Relaxed structures: ScIn3Ga2N6

In ScIn3Ga2N6, every In atom was replaced by Al or Y. Each began in the structure of ScIn3Ga2N6, and the atoms and the lattice relaxed within its symmetry.

ScIn3Ga2N6 (P3m1), relaxed in HSE06:
{"group": "P3m1", "cell": {"a": 3.412, "c": 16.558}, "sites": [["Ga", "1a", 0, 0, 0.166], ["Ga", "1a", 0, 0, 0.8379], ["In", "1c", "2/3", "1/3", 0.0004], ["In", "1c", "2/3", "1/3", 0.3284], ["In", "1c", "2/3", "1/3", 0.6724], ["N", "1a", 0, 0, 0.2826], ["N", "1a", 0, 0, 0.6247], ["N", "1a", 0, 0, 0.9545], ["N", "1c", "2/3", "1/3", 0.1318], ["N", "1c", "2/3", "1/3", 0.4589], ["N", "1c", "2/3", "1/3", 0.8038], ["Sc", "1a", 0, 0, 0.4985]]}

ScAl3Ga2N6 (P3m1), relaxed in HSE06:
{"group": "P3m1", "cell": {"a": 3.189, "c": 15.464}, "sites": [["Al", "1c", "2/3", "1/3", 0.0003], ["Al", "1c", "2/3", "1/3", 0.3265], ["Al", "1c", "2/3", "1/3", 0.6742], ["Ga", "1a", 0, 0, 0.1638], ["Ga", "1a", 0, 0, 0.8374], ["N", "1a", 0, 0, 0.2909], ["N", "1a", 0, 0, 0.6367], ["N", "1a", 0, 0, 0.9645], ["N", "1c", "2/3", "1/3", 0.1229], ["N", "1c", "2/3", "1/3", 0.4479], ["N", "1c", "2/3", "1/3", 0.7967], ["Sc", "1a", 0, 0, 0.4982]]}

ScAl3Ga2N6 (P3m1), relaxed in PBEsol:
{"group": "P3m1", "cell": {"a": 3.189, "c": 15.481}, "sites": [["Al", "1c", "2/3", "1/3", 0.0001], ["Al", "1c", "2/3", "1/3", 0.3267], ["Al", "1c", "2/3", "1/3", 0.6736], ["Ga", "1a", 0, 0, 0.1641], ["Ga", "1a", 0, 0, 0.8373], ["N", "1a", 0, 0, 0.2911], ["N", "1a", 0, 0, 0.6363], ["N", "1a", 0, 0, 0.9644], ["N", "1c", "2/3", "1/3", 0.123], ["N", "1c", "2/3", "1/3", 0.4483], ["N", "1c", "2/3", "1/3", 0.7965], ["Sc", "1a", 0, 0, 0.4986]]}

ScY3Ga2N6 (P3m1), relaxed in PBEsol:
{"group": "P3m1", "cell": {"a": 3.609, "c": 15.954}, "sites": [["Ga", "1a", 0, 0, 0.1665], ["Ga", "1a", 0, 0, 0.8364], ["N", "1a", 0, 0, 0.2865], ["N", "1a", 0, 0, 0.6236], ["N", "1a", 0, 0, 0.9564], ["N", "1c", "2/3", "1/3", 0.1395], ["N", "1c", "2/3", "1/3", 0.4662], ["N", "1c", "2/3", "1/3", 0.8098], ["Sc", "1a", 0, 0, 0.495], ["Y", "1c", "2/3", "1/3", 0.3216], ["Y", "1c", "2/3", "1/3", 0.6644], ["Y", "1c", "2/3", "1/3", 0.9939]]}

ScY3Ga2N6 (P3m1), relaxed in r2SCAN:
{"group": "P3m1", "cell": {"a": 3.613, "c": 16.215}, "sites": [["Ga", "1a", 0, 0, 0.1668], ["Ga", "1a", 0, 0, 0.8378], ["N", "1a", 0, 0, 0.2845], ["N", "1a", 0, 0, 0.6236], ["N", "1a", 0, 0, 0.9556], ["N", "1c", "2/3", "1/3", 0.1386], ["N", "1c", "2/3", "1/3", 0.4649], ["N", "1c", "2/3", "1/3", 0.8099], ["Sc", "1a", 0, 0, 0.4961], ["Y", "1c", "2/3", "1/3", 0.3216], ["Y", "1c", "2/3", "1/3", 0.6661], ["Y", "1c", "2/3", "1/3", 0.9945]]}

ScY3Ga2N6 (P3m1), held on the lattice of ScIn3Ga2N6, relaxed in HSE06:
{"group": "P3m1", "cell": {"a": 3.412, "c": 16.557}, "sites": [["Ga", "1a", 0, 0, 0.1662], ["Ga", "1a", 0, 0, 0.8385], ["N", "1a", 0, 0, 0.2799], ["N", "1a", 0, 0, 0.6224], ["N", "1a", 0, 0, 0.9522], ["N", "1c", "2/3", "1/3", 0.1354], ["N", "1c", "2/3", "1/3", 0.4621], ["N", "1c", "2/3", "1/3", 0.8079], ["Sc", "1a", 0, 0, 0.4995], ["Y", "1c", "2/3", "1/3", 0.3258], ["Y", "1c", "2/3", "1/3", 0.6713], ["Y", "1c", "2/3", "1/3", 0.9989]]}

ScY3Ga2N6 (P3m1), held on the lattice of ScIn3Ga2N6, relaxed in PBEsol:
{"group": "P3m1", "cell": {"a": 3.406, "c": 16.579}, "sites": [["Ga", "1a", 0, 0, 0.1661], ["Ga", "1a", 0, 0, 0.838], ["N", "1a", 0, 0, 0.2799], ["N", "1a", 0, 0, 0.622], ["N", "1a", 0, 0, 0.9519], ["N", "1c", "2/3", "1/3", 0.1356], ["N", "1c", "2/3", "1/3", 0.4624], ["N", "1c", "2/3", "1/3", 0.8077], ["Sc", "1a", 0, 0, 0.4994], ["Y", "1c", "2/3", "1/3", 0.3264], ["Y", "1c", "2/3", "1/3", 0.6714], ["Y", "1c", "2/3", "1/3", 0.9993]]}

ScY3Ga2N6 (P3m1), held on the lattice of ScIn3Ga2N6, relaxed in r2SCAN:
{"group": "P3m1", "cell": {"a": 3.415, "c": 16.614}, "sites": [["Ga", "1a", 0, 0, 0.166], ["Ga", "1a", 0, 0, 0.8386], ["N", "1a", 0, 0, 0.2792], ["N", "1a", 0, 0, 0.6222], ["N", "1a", 0, 0, 0.9518], ["N", "1c", "2/3", "1/3", 0.1357], ["N", "1c", "2/3", "1/3", 0.462], ["N", "1c", "2/3", "1/3", 0.8084], ["Sc", "1a", 0, 0, 0.4994], ["Y", "1c", "2/3", "1/3", 0.3258], ["Y", "1c", "2/3", "1/3", 0.6718], ["Y", "1c", "2/3", "1/3", 0.9991]]}
